Relaxed structures: Pt3S4Te2

In Pt3S4Te2, a fraction x of the Te atoms was replaced by Se. Every composition used one cell of 9 atoms with 2 of these sites, and the atoms and the lattice relaxed.

Pt3S4Te2 (C2/m), relaxed in HSE06+D3(BJ) (our DFT code) (doubtful: it relaxed to a cell whose proportions differ from the given one's by over 8%):
{"group": "C2/m", "cell": {"a": 6.371, "b": 11.045, "c": 5.036, "beta": 93.64}, "sites": [["Pt", "2a", 0, 0, 0], ["Pt", "4g", 0, 0.3258, 0], ["S", "8j", 0.1822, 0.1625, 0.2295], ["Te", "4i", 0.1737, 0.5, 0.2895]]}

Pt3S4Te2 (C2/m), relaxed in rev-vdW-DF2 (CP2K):
{"group": "C2/m", "cell": {"a": 6.45, "b": 11.191, "c": 5.574, "beta": 94.19}, "sites": [["Pt", "2a", 0, 0, 0], ["Pt", "4g", 0, 0.3256, 0], ["S", "8j", 0.184, 0.1626, 0.2136], ["Te", "4i", 0.1765, 0.5, 0.2796]]}

Pt3S4TeSe (Cm), relaxed in rVV10 (our DFT code):
{"group": "Cm", "cell": {"a": 6.468, "b": 11.203, "c": 5.267, "beta": 91.47}, "sites": [["Pt", "2a", 0.0033, 0, 0.9972], ["Pt", "4b", 0.4984, 0.1719, 0.9967], ["S", "4b", 0.1732, 0.1648, 0.225], ["S", "4b", 0.3241, 0.3381, 0.7668], ["Se", "2a", 0.3363, 0, 0.738], ["Te", "2a", 0.1689, 0.5, 0.2878]]}

Pt3S4TeSe (Cm), relaxed in HSE06+D3(BJ) (our DFT code) (doubtful: it relaxed to a cell whose proportions differ from the given one's by over 8%):
{"group": "Cm", "cell": {"a": 6.307, "b": 10.921, "c": 4.873, "beta": 91.28}, "sites": [["Pt", "2a", 0.4964, 0.5, 0.0028], ["Pt", "4b", 0.0017, 0.3279, 0.0039], ["S", "4b", 0.1748, 0.162, 0.243], ["S", "4b", 0.3275, 0.335, 0.7651], ["Se", "2a", 0.1637, 0.5, 0.2702], ["Te", "2a", 0.3319, 0, 0.7029]]}

Pt3S4TeSe (Cm), relaxed in rev-vdW-DF2 (CP2K):
{"group": "Cm", "cell": {"a": 6.388, "b": 11.069, "c": 5.354, "beta": 91.51}, "sites": [["Pt", "2a", 0.0038, 0, 0.9964], ["Pt", "4b", 0.4981, 0.1724, 0.996], ["S", "4b", 0.1731, 0.165, 0.2201], ["S", "4b", 0.3244, 0.3375, 0.771], ["Se", "2a", 0.3353, 0, 0.742], ["Te", "2a", 0.1696, 0.5, 0.2873]]}

Pt3S4Se2 (C2/m), relaxed in r2SCAN+D3(BJ) (our DFT code):
{"group": "C2/m", "cell": {"a": 6.242, "b": 10.816, "c": 5.216, "beta": 90.5}, "sites": [["Pt", "2a", 0, 0, 0], ["Pt", "4g", 0, 0.3299, 0], ["S", "8j", 0.1699, 0.165, 0.2309], ["Se", "4i", 0.1654, 0.5, 0.2577]]}

Pt3S4Se2 (C2/m), relaxed in rVV10 (our DFT code):
{"group": "C2/m", "cell": {"a": 6.384, "b": 11.059, "c": 5.141, "beta": 90.57}, "sites": [["Pt", "2a", 0, 0, 0], ["Pt", "4g", 0, 0.3297, 0], ["S", "8j", 0.1704, 0.1648, 0.2376], ["Se", "4i", 0.1652, 0.5, 0.2663]]}

Pt3S4Se2 (C2/m), relaxed in HSE06+D3(BJ) (our DFT code):
{"group": "C2/m", "cell": {"a": 6.212, "b": 10.761, "c": 4.837, "beta": 90.45}, "sites": [["Pt", "2a", 0, 0, 0], ["Pt", "4g", 0, 0.3299, 0], ["S", "8j", 0.1696, 0.1651, 0.2442], ["Se", "4i", 0.1657, 0.5, 0.2712]]}

Pt3S4Se2 (C2/m), relaxed in rev-vdW-DF2 (CP2K):
{"group": "C2/m", "cell": {"a": 6.315, "b": 10.939, "c": 5.153, "beta": 90.53}, "sites": [["Pt", "2a", 0, 0, 0], ["Pt", "4g", 0, 0.3295, 0], ["S", "8j", 0.1701, 0.1649, 0.236], ["Se", "4i", 0.1654, 0.5, 0.2653]]}
